Relaxed structures: Fe3As

Films of Fe3As with (10-10) faces were cut to different thicknesses. Each has the bulk's composition, and bare surfaces. The in-plane lattice was held at the bulk's, and all atoms relaxed.

Fe3As (P63/mmc), spin-polarized, relaxed in PBEsol (our DFT code):
{"group": "P6_3/mmc", "cell": {"a": 5.008, "c": 4.213}, "sites": [["As", "2d", "1/3", "2/3", 0.75], ["Fe", "6h", 0.1655, 0.3309, 0.25]]}

The (10-10) surface of Fe3As (P63/mmc), 4.3 Å film, spin-polarized, relaxed in PBEsol (our DFT code):
8
Lattice="5.0079 0 0 0 4.2128 0 0 0 15.8908" pbc="T T F"
As 0 3.16 6.445
Fe 2.504 3.16 6.646
Fe 1.261 1.053 7.234
Fe 3.746 1.053 7.234
Fe 1.261 3.16 8.657
Fe 3.746 3.16 8.657
Fe 2.504 1.053 9.245
As 0 1.053 9.446

The (10-10) surface of Fe3As (P63/mmc), 4.3 Å film, spin-polarized, relaxed in r2SCAN (VASP):
8
Lattice="5.2178 0 0 0 4.2931 0 0 0 15.8908" pbc="T T F"
As 0 3.22 6.398
Fe 2.609 3.22 6.717
Fe 1.301 1.073 7.2
Fe 3.916 1.073 7.2
Fe 1.301 3.22 8.69
Fe 3.916 3.22 8.69
Fe 2.609 1.073 9.173
As 0 1.073 9.492

The (10-10) surface of Fe3As (P63/mmc), 8.7 Å film, spin-polarized, relaxed in PBEsol (our DFT code):
16
Lattice="5.0079 0 0 0 4.2128 0 0 0 20.2271" pbc="T T F"
As 0 3.16 6.396
Fe 2.504 3.16 6.604
Fe 1.292 1.053 7.177
Fe 3.716 1.053 7.177
Fe 1.257 3.16 8.623
Fe 3.751 3.16 8.623
Fe 2.504 1.053 9.313
As 0 1.053 9.38
As 2.504 3.16 10.847
Fe 0 3.16 10.914
Fe 1.247 1.053 11.604
Fe 3.761 1.053 11.604
Fe 1.212 3.16 13.05
Fe 3.796 3.16 13.05
Fe 0 1.053 13.623
As 2.504 1.053 13.832

The (10-10) surface of Fe3As (P63/mmc), 8.7 Å film, spin-polarized, relaxed in r2SCAN (VASP) (doubtful):
16
Lattice="5.2178 0 0 0 4.2931 0 0 0 20.2271" pbc="T T F"
As 0 3.22 6.263
Fe 2.609 3.22 6.548
Fe 1.339 1.073 7.095
Fe 3.879 1.073 7.095
Fe 1.309 3.22 8.56
Fe 3.909 3.22 8.56
Fe 2.609 1.073 9.207
As 0 1.073 9.435
As 2.609 3.22 10.792
Fe 0 3.22 11.02
Fe 1.3 1.073 11.667
Fe 3.918 1.073 11.667
Fe 1.27 3.22 13.132
Fe 3.948 3.22 13.132
Fe 0 1.073 13.679
As 2.609 1.073 13.965

The (10-10) surface of Fe3As (P63/mmc), 13.0 Å film, spin-polarized, relaxed in PBEsol (our DFT code):
24
Lattice="5.0079 0 0 0 4.2128 0 0 0 24.5633" pbc="T T F"
As 0 3.16 6.378
Fe 2.504 3.16 6.593
Fe 1.3 1.053 7.174
Fe 3.708 1.053 7.174
Fe 1.248 3.16 8.607
Fe 3.76 3.16 8.607
As 0 1.053 9.341
Fe 2.504 1.053 9.344
As 2.504 3.16 10.802
Fe 0 3.16 10.869
Fe 1.232 1.053 11.559
Fe 3.776 1.053 11.559
Fe 1.232 3.16 13.004
Fe 3.776 3.16 13.004
Fe 0 1.053 13.694
As 2.504 1.053 13.762
As 0 3.16 15.223
Fe 2.504 3.16 15.219
Fe 1.248 1.053 15.957
Fe 3.76 1.053 15.957
Fe 1.3 3.16 17.39
Fe 3.708 3.16 17.39
Fe 2.504 1.053 17.971
As 0 1.053 18.186

The (10-10) surface of Fe3As (P63/mmc), 13.0 Å film, spin-polarized, relaxed in r2SCAN (VASP) (doubtful):
24
Lattice="5.2178 0 0 0 4.2931 0 0 0 24.5633" pbc="T T F"
As 0 3.22 6.208
Fe 2.609 3.22 6.472
Fe 1.339 1.073 7.024
Fe 3.879 1.073 7.024
Fe 1.321 3.22 8.483
Fe 3.897 3.22 8.483
Fe 2.609 1.073 9.145
As 0 1.073 9.294
As 2.609 3.22 10.736
Fe 0 3.22 10.887
Fe 1.263 1.073 11.567
Fe 3.955 1.073 11.567
Fe 1.263 3.22 12.996
Fe 3.955 3.22 12.996
Fe 0 1.073 13.677
As 2.609 1.073 13.827
As 0 3.22 15.27
Fe 2.609 3.22 15.418
Fe 1.321 1.073 16.08
Fe 3.897 1.073 16.08
Fe 1.339 3.22 17.54
Fe 3.879 3.22 17.54
Fe 2.609 1.073 18.092
As 0 1.073 18.356
